Relaxed structures: Hf2Ti3N5

The amount of O in Hf2Ti3N5 was varied, by putting it in place of one N atom (next to 6 Ti) in cells of 20 and 10 atoms. In each cell the atoms and the lattice relaxed.

Hf2Ti3N5 (I4/mmm), relaxed in PBEsol (Quantum ESPRESSO):
{"group": "I4/mmm", "cell": {"a": 3.077, "c": 21.651}, "sites": [["Hf", "4e", 0, 0, 0.1951], ["N", "2b", 0, 0, 0.5], ["N", "4e", 0, 0, 0.0959], ["N", "4e", 0, 0, 0.3024], ["Ti", "2a", 0, 0, 0], ["Ti", "4e", 0, 0, 0.4061]]}

Hf2Ti3N5 (I4/mmm), relaxed in revTPSS (VASP):
{"group": "I4/mmm", "cell": {"a": 3.094, "c": 21.786}, "sites": [["Hf", "4e", 0, 0, 0.1956], ["N", "2b", 0, 0, 0.5], ["N", "4e", 0, 0, 0.0964], ["N", "4e", 0, 0, 0.302], ["Ti", "2a", 0, 0, 0], ["Ti", "4e", 0, 0, 0.4053]]}

O substituting for N (next to 6 Ti) in Hf2Ti3N5 (I4/mmm), 10% O, relaxed in PBEsol (Quantum ESPRESSO):
20
Lattice="3.0744 3.0744 0 3.0739 -3.0739 0 1.5372 1.5372 -10.8645" pbc="T T T"
Ti 3.074 0 -8.855
N 1.537 1.537 -8.779
N 4.611 1.537 -8.795
Ti 3.074 3.074 -8.723
N 3.074 0 -6.561
Hf 1.537 1.537 -6.623
Hf 4.611 1.537 -6.646
N 3.074 3.074 -6.541
N 1.537 1.537 -4.324
N 4.611 1.537 -4.304
Hf 3.074 0 -4.218
Hf 3.074 3.074 -4.241
N 3.074 0 -2.07
Ti 1.537 1.537 -2.142
N 3.074 3.074 -2.085
Ti 4.611 1.537 -2.009
N 1.537 -1.537 0
Ti 0 0 0
Ti 3.074 0 0
O 1.537 1.537 0

O substituting for N (next to 6 Ti) in Hf2Ti3N5 (I4/mmm), 20% O, relaxed in PBEsol (Quantum ESPRESSO):
10
Lattice="0 -3.0756 0 -3.0756 0 0 1.5378 -1.5378 -10.8567" pbc="T T T"
N -1.538 -1.538 -8.79
Ti 0 -3.076 -8.74
Hf -1.538 -1.538 -6.636
N 0 -3.076 -6.538
N -1.538 -1.538 -4.319
Hf 0 -3.076 -4.22
N 0 -3.076 -2.067
Ti -1.538 -1.538 -2.117
O -1.538 -1.538 0
Ti 0 0 0

O substituting for N (next to 6 Ti) in Hf2Ti3N5 (I4/mmm), 20% O, relaxed in revTPSS (VASP):
10
Lattice="0 -3.0929 0 -3.0929 0 0 1.5464 -1.5464 -10.9352" pbc="T T T"
Ti 0 -3.093 -8.788
N -1.546 -1.546 -8.845
Hf -1.546 -1.546 -6.679
N 0 -3.093 -6.571
N -1.546 -1.546 -4.365
Hf 0 -3.093 -4.256
N 0 -3.093 -2.09
Ti -1.546 -1.546 -2.147
O -1.546 -1.546 0
Ti 0 0 0
